Computed properties of Nb3TiO8 (Pmmm)

Nb3TiO8 was derived from Nb3VO8 (Pmmm; itself made from NbO2 by substitution) by replacing V by Ti.

How was it computed?
Structure relaxed by r2SCAN in the program VASP. Relaxed separately: the machine-learned potential MACE-MPA-0.

Computing times, on virtual CPUs of a shared Intel Xeon server
Method | k-points | One run
r2SCAN (VASP) | 11×5×5 | 3.7 min on 4 CPUs
rSCAN (VASP) | 11×5×5 | 6.7 min on 2 CPUs
MACE-MPA-0 | n/a | under 1 s on 1 CPU
One run is the wall time to compute the 12-atom cell from scratch, at fixed geometry with those k-points, plus any analysis of its bands, orbitals and charges, which differs between methods.

A machine-learned potential finds that this structure, once disturbed, distorts and gains at least 10 meV per atom. The density of states is a broadened average over interpolated bands, and can be 20% or more from the value at the Fermi level itself.

Where are the atoms?
The crystal is orthorhombic (Pmmm). Its primitive cell in JSON:
{"lattice_angstrom": [[-2.9445, 0.0, 0.0], [0.0, 0.0, -6.8814], [0.0, -6.8056, 0.0]], "species": ["O", "O", "O", "O", "O", "O", "O", "O", "Ti", "Nb", "Nb", "Nb"], "fractional": [[0.0, 0.0, 0.3005], [0.5, 0.2922, 0.5], [0.0, 0.0, 0.6995], [0.5, 0.7078, 0.5], [0.0, 0.5, 0.7915], [0.5, 0.7899, 0.0], [0.0, 0.5, 0.2085], [0.5, 0.2101, 0.0], [0.5, 0.0, 0.5], [0.0, 0.0, 0.0], [0.5, 0.5, 0.0], [0.0, 0.5, 0.5]]}

What does the calculation predict?
Property | r2SCAN | MACE-MPA-0
Formation energy (eV/atom) | −2.933 | n/a
Volume per atom (Å³) | 11.49 | 11.91
Bulk modulus (GPa) | n/a | 218
Density of states within 0.4 eV of E_F (states/eV per atom) | 0.50 | n/a

It has no band gap in r2SCAN, and the states at the Fermi level are mainly Nb d and Ti d.

What is known of its stability?
At 0 K, MACE-MPA-0 finds it unstable, with imaginary vibration at the zone centre (down to 89i cm⁻¹).